Trigonal Hf4S3Se3Te2 from first principles

Hf4S3Se3Te2 was built from Sn4S3Se3Te2 (P3m1; itself made from SnS2 by substitution) by replacing Sn by Hf.

Method
The geometry is from rVV10 (our DFT code, 420 eV cutoff) under symmetry constraints. Values from r2SCAN+rVV10 (our DFT code) follow a separate relaxation.

Computing times, on virtual CPUs of a shared AMD EPYC server
Method | k-points | One run
rVV10 (our DFT code) | 9×9×1 | 38 s on 1 CPU
v2-sregTM (VASP) | 9×9×1 | not given
r2SCAN+rVV10 (our DFT code) | 9×9×1 | 46 s on 1 CPU
HSE06 (our DFT code) | 9×9×1 | 77 s on 6 CPUs
One run is the wall time to compute the 12-atom cell from scratch, at fixed geometry with those k-points, plus any analysis of its bands, orbitals and charges, which differs between methods.

The formation energy's elemental references include the S8 molecule. The density of states is a broadened average over interpolated bands, and can be 20% or more from the value at the Fermi level itself. The geometry comes from the rVV10 functional, which tends to make lattice constants too large, by up to about 3%.

Structure
The crystal is trigonal (P3m1). Its primitive cell in fractional coordinates:
a, b, c = 3.793, 3.793, 25.242 Å; α, β, γ = 90°, 90°, 120°
S 0.6667 0.3333 0.3854
S 0.6667 0.3333 0.864
S 0.3333 0.6667 0.6246
Se 0 0 0.9851
Se 0 0 0.5064
Se 0 0 0.7458
Hf 0.3333 0.6667 0.3335
Hf 0.6667 0.3333 0.0461
Hf 0.3333 0.6667 0.8098
Hf 0.6667 0.3333 0.5705
Te 0.3333 0.6667 0.1219
Te 0 0 0.2567

Properties
Property | Method and value
Formation energy (eV/atom) | rVV10 gives −1.287, r2SCAN+rVV10 gives −1.510
Volume per atom (Å³) | rVV10 gives 26.21, r2SCAN+rVV10 gives 25.72
Bulk modulus (GPa) | rVV10 gives 34, r2SCAN+rVV10 gives 33
Density of states within 0.4 eV of E_F (states/eV per atom) | rVV10 gives 0.25, r2SCAN+rVV10 gives 0.21
Shear modulus (GPa) | rVV10 gives 18, r2SCAN+rVV10 gives 20
Highest phonon at Γ (cm⁻¹) | rVV10 gives 285, r2SCAN+rVV10 gives 301

It has no band gap in rVV10, and the states at the Fermi level are mainly Hf d.

Stability
At 0 K, rVV10 finds no imaginary vibration at the zone centre.